Relaxed structures: InSbTe3

Sheets with different numbers of (0001) layers were taken from layered InSbTe3, stacked as in the bulk. Each sheet stands free in vacuum, and its atoms and in-plane lattice relaxed.

InSbTe3 (R3m), relaxed in PBE+D3(BJ) (GPAW):
{"group": "R3m", "cell": {"a": 4.263, "c": 29.077}, "sites": [["In", "3a", 0, 0, 0.5996], ["Sb", "3a", 0, 0, 0.3989], ["Te", "3a", 0, 0, 0.2133], ["Te", "3a", 0, 0, 0.7906], ["Te", "3a", 0, 0, 0.9976]]}
